Relaxed structures: Zr2Ni2Sn

Films of Zr2Ni2Sn with (100) faces were cut to different thicknesses. Each has the bulk's composition, and bare surfaces. The in-plane lattice was held at the bulk's, and all atoms relaxed.

The (100) surface of Zr2Ni2Sn (P42/mnm), 3.5 Å film, relaxed in r2SCAN:
10
Lattice="7.0644 0 0 0 6.8246 0 0 0 15.5758" pbc="T T F"
Zr 2.341 0 6.833
Zr 2.359 3.412 6.812
Ni 4.486 1.711 6.96
Ni 4.486 5.114 6.96
Sn 0 1.73 7.788
Sn 0 5.094 7.788
Ni 2.579 1.711 8.616
Ni 2.579 5.114 8.616
Zr 4.723 0 8.743
Zr 4.705 3.412 8.764

The (100) surface of Zr2Ni2Sn (P42/mnm), 3.5 Å film, relaxed in PBEsol:
10
Lattice="7.0211 0 0 0 6.7532 0 0 0 15.5758" pbc="T T F"
Zr 2.337 0 6.828
Zr 2.349 3.377 6.809
Ni 4.46 1.694 6.96
Ni 4.46 5.059 6.96
Sn 0 1.705 7.788
Sn 0 5.048 7.788
Ni 2.561 1.694 8.616
Ni 2.561 5.059 8.616
Zr 4.684 0 8.748
Zr 4.672 3.377 8.767

The (100) surface of Zr2Ni2Sn (P42/mnm), 7.0 Å film, relaxed in r2SCAN:
20
Lattice="7.0644 0 0 0 6.8246 0 0 0 19.0862" pbc="T T F"
Zr 2.407 0 6.666
Zr 2.367 3.412 6.888
Ni 4.404 1.693 6.95
Ni 4.404 5.131 6.95
Sn 7.031 1.703 7.633
Sn 7.031 5.122 7.633
Ni 2.644 1.485 8.668
Ni 2.644 5.34 8.668
Zr 4.818 0 9.004
Zr 4.635 3.412 8.953
Zr 1.103 0 10.133
Zr 1.286 3.412 10.082
Ni 6.176 1.927 10.419
Ni 6.176 4.897 10.419
Sn 3.499 1.709 11.454
Sn 3.499 5.115 11.454
Ni 0.872 1.719 12.136
Ni 0.872 5.106 12.136
Zr 5.899 0 12.198
Zr 5.939 3.412 12.42

The (100) surface of Zr2Ni2Sn (P42/mnm), 7.0 Å film, relaxed in PBEsol:
20
Lattice="7.0211 0 0 0 6.7532 0 0 0 19.0862" pbc="T T F"
Zr 2.382 0 6.68
Zr 2.361 3.377 6.902
Ni 4.383 1.655 6.972
Ni 4.383 5.099 6.972
Sn 6.987 1.69 7.644
Sn 6.987 5.064 7.644
Ni 2.627 1.482 8.672
Ni 2.627 5.271 8.672
Zr 4.784 0 9.012
Zr 4.606 3.377 8.961
Zr 1.096 0 10.125
Zr 1.274 3.377 10.074
Ni 6.137 1.894 10.414
Ni 6.137 4.859 10.414
Sn 3.476 1.687 11.442
Sn 3.476 5.066 11.442
Ni 0.872 1.722 12.114
Ni 0.872 5.031 12.114
Zr 5.871 0 12.184
Zr 5.893 3.377 12.406

The (100) surface of Zr2Ni2Sn (P42/mnm), 10.5 Å film, relaxed in r2SCAN:
30
Lattice="7.0644 0 0 0 6.8246 0 0 0 22.5967" pbc="T T F"
Zr 2.425 0 6.656
Zr 2.372 3.412 6.876
Ni 4.404 1.7 6.954
Ni 4.404 5.124 6.954
Sn 7.039 1.675 7.623
Sn 7.039 5.149 7.623
Ni 2.641 1.471 8.655
Ni 2.641 5.353 8.655
Zr 4.653 3.412 8.932
Zr 4.854 0 9.003
Zr 1.247 3.412 10.016
Zr 1.08 0 10.195
Ni 6.18 1.929 10.406
Ni 6.18 4.896 10.406
Sn 3.532 1.681 11.298
Sn 3.532 5.144 11.298
Ni 0.884 1.929 12.191
Ni 0.884 4.896 12.191
Zr 5.984 0 12.402
Zr 5.817 3.412 12.581
Zr 2.21 0 13.593
Zr 2.411 3.412 13.664
Ni 4.423 1.471 13.942
Ni 4.423 5.353 13.942
Sn 0.026 1.675 14.974
Sn 0.026 5.149 14.974
Ni 2.661 1.7 15.643
Ni 2.661 5.124 15.643
Zr 4.693 3.412 15.721
Zr 4.639 0 15.941

The (100) surface of Zr2Ni2Sn (P42/mnm), 10.5 Å film, relaxed in PBEsol:
30
Lattice="7.0211 0 0 0 6.7532 0 0 0 22.5967" pbc="T T F"
Zr 2.407 0 6.672
Zr 2.364 3.377 6.904
Ni 4.385 1.67 6.985
Ni 4.385 5.083 6.985
Sn 6.997 1.66 7.641
Sn 6.997 5.093 7.641
Ni 2.626 1.457 8.671
Ni 2.626 5.296 8.671
Zr 4.626 3.377 8.949
Zr 4.827 0 9.019
Zr 1.245 3.377 10.016
Zr 1.072 0 10.203
Ni 6.146 1.906 10.412
Ni 6.146 4.847 10.412
Sn 3.511 1.663 11.298
Sn 3.511 5.091 11.298
Ni 0.875 1.906 12.184
Ni 0.875 4.847 12.184
Zr 5.949 0 12.394
Zr 5.776 3.377 12.581
Zr 2.194 0 13.577
Zr 2.395 3.377 13.648
Ni 4.395 1.457 13.925
Ni 4.395 5.296 13.925
Sn 0.024 1.66 14.955
Sn 0.024 5.093 14.955
Ni 2.636 1.67 15.612
Ni 2.636 5.083 15.612
Zr 4.657 3.377 15.692
Zr 4.614 0 15.924

The (100) surface of Zr2Ni2Sn (P42/mnm), 14.0 Å film, relaxed in r2SCAN:
40
Lattice="7.0644 0 0 0 6.8246 0 0 0 26.1071" pbc="T T F"
Zr 2.432 0 6.637
Ni 4.402 1.713 6.938
Zr 2.369 3.412 6.862
Ni 4.402 5.111 6.938
Sn 7.036 1.678 7.623
Sn 7.036 5.146 7.623
Ni 2.636 1.466 8.636
Ni 2.636 5.359 8.636
Zr 4.641 3.412 8.933
Zr 4.854 0 8.992
Zr 1.259 3.412 10.011
Zr 1.083 0 10.182
Ni 6.181 1.93 10.391
Ni 6.181 4.895 10.391
Sn 3.526 1.694 11.293
Sn 3.526 5.13 11.293
Ni 0.882 1.952 12.179
Ni 0.882 4.873 12.179
Zr 5.964 0 12.364
Zr 5.78 3.412 12.573
Zr 2.248 0 13.534
Zr 2.432 3.412 13.743
Ni 4.414 1.461 13.928
Ni 4.414 5.364 13.928
Sn 7.058 1.718 14.814
Sn 7.058 5.107 14.814
Ni 2.649 1.482 15.716
Ni 2.649 5.342 15.716
Zr 4.615 3.412 15.926
Zr 4.791 0 16.096
Zr 1.322 3.412 17.115
Zr 1.109 0 17.174
Ni 6.169 1.946 17.471
Ni 6.169 4.878 17.471
Sn 3.504 1.734 18.484
Sn 3.504 5.091 18.484
Zr 5.901 0 19.245
Ni 0.87 1.699 19.17
Ni 0.87 5.125 19.17
Zr 5.964 3.412 19.47

The (100) surface of Zr2Ni2Sn (P42/mnm), 14.0 Å film, relaxed in PBEsol:
40
Lattice="7.0211 0 0 0 6.7532 0 0 0 26.1071" pbc="T T F"
Zr 2.409 0 6.667
Zr 2.359 3.377 6.9
Ni 4.381 1.68 6.981
Ni 4.381 5.073 6.981
Sn 6.992 1.663 7.649
Sn 6.992 5.09 7.649
Ni 2.62 1.453 8.665
Ni 2.62 5.301 8.665
Zr 4.825 0 9.02
Zr 4.614 3.377 8.96
Zr 1.255 3.377 10.017
Zr 1.073 0 10.201
Ni 6.146 1.906 10.41
Ni 6.146 4.847 10.41
Sn 3.503 1.676 11.302
Sn 3.503 5.077 11.302
Ni 0.875 1.935 12.183
Ni 0.875 4.818 12.183
Zr 5.93 0 12.368
Zr 5.734 3.377 12.584
Zr 2.223 0 13.523
Zr 2.419 3.377 13.739
Ni 4.385 1.442 13.924
Ni 4.385 5.312 13.924
Sn 7.013 1.701 14.805
Sn 7.013 5.053 14.805
Ni 2.635 1.47 15.697
Ni 2.635 5.283 15.697
Zr 4.583 3.377 15.906
Zr 4.766 0 16.09
Zr 1.104 0 17.147
Zr 1.314 3.377 17.087
Ni 6.131 1.924 17.442
Ni 6.131 4.829 17.442
Sn 3.482 1.714 18.458
Sn 3.482 5.04 18.458
Ni 0.87 1.697 19.126
Ni 0.87 5.056 19.126
Zr 5.87 0 19.207
Zr 5.919 3.377 19.44
